Relaxed structures: YSc2AlN4

The Sc and Y atoms of YSc2AlN4 were arranged in different patterns on the sites that they share. All patterns used one cell of 16 atoms with 6 of these sites, and the atoms and the lattice relaxed.

YSc2AlN4 (Pmm2), relaxed in PBEsol (VASP):
{"group": "Pmm2", "cell": {"a": 3.17, "b": 4.545, "c": 6.35}, "sites": [["Al", "1d", 0.5, 0.5, 0.2422], ["N", "1b", 0, 0.5, 0.0168], ["N", "1b", 0, 0.5, 0.4897], ["N", "1c", 0.5, 0, 0.2347], ["N", "1c", 0.5, 0, 0.7631], ["Sc", "1a", 0, 0, 0.0024], ["Sc", "1d", 0.5, 0.5, 0.7587], ["Y", "1a", 0, 0, 0.4925]]}
